Cubic Rh4Ni3PtGe4 from first principles

Rh4Ni3PtGe4 was derived from RhPtGe (F-43m) by replacing 75% of the Pt by Ni in an ordered pattern.

How was it computed?
We optimised the atoms and lattice with plane-wave r2SCAN, keeping the symmetry. For comparison we relaxed it with the hybrid HSE06 and the machine-learned potential PET-OMat-S.

Computing times, on virtual CPUs of a shared AMD EPYC server
Method | k-points | One run
r2SCAN | 6×6×6 | 60 s on 1 CPU
HSE06 | 6×6×6 | 79 s on 8 CPUs
PET-OMat-S | n/a | under 1 s on 1 CPU
One run is the wall time to compute the 12-atom cell from scratch, at fixed geometry with those k-points, plus any analysis of its bands, orbitals and charges, which differs between methods.

The properties listed below are for a state with no moment on Ni. HSE06 tends to make a metal's bands too wide and its moments too large, so a GGA is often nearer to measurement. The density of states is a broadened average over interpolated bands, and can be 20% or more from the value at the Fermi level itself.

Where are the atoms?
The crystal is cubic (P-43m). Its primitive cell in extended XYZ format, in Å:
12
Lattice="0 -5.6156 0 0 0 5.6156 -5.6156 0 0" pbc="T T T"
Ge -1.429 -1.429 4.237
Ge -4.187 -1.429 1.379
Ge -4.187 -4.187 4.237
Ge -1.429 -4.187 1.379
Rh 0 0 0
Rh -2.808 0 2.808
Rh -2.808 -2.808 0
Rh 0 -2.808 2.808
Ni -2.808 -2.808 2.808
Ni 0 -2.808 0
Ni -2.808 0 0
Pt 0 0 2.808

What does the calculation predict?
Property | Method and value
Formation energy (eV/atom) | r2SCAN gives −0.362, HSE06 gives −0.480, PET-OMat-S gives −0.343
Volume per atom (Å³) | r2SCAN gives 14.76, HSE06 gives 14.61, PET-OMat-S gives 15.18
Bulk modulus (GPa) | r2SCAN gives 189, HSE06 gives 192, PET-OMat-S gives 160
Density of states within 0.4 eV of E_F (states/eV per atom) | r2SCAN gives 0.44, HSE06 gives 0.35

It has no band gap in r2SCAN, and the states at the Fermi level are mainly Rh d and Ni d. It has none in HSE06 either.

What is known of its stability?
At 0 K, PBEsol in a DFT program finds no imaginary vibration at the zone centre. Its r2SCAN energy of mixing from RhPtGe and RhNiGe in the F-43m structure is +11 meV/atom.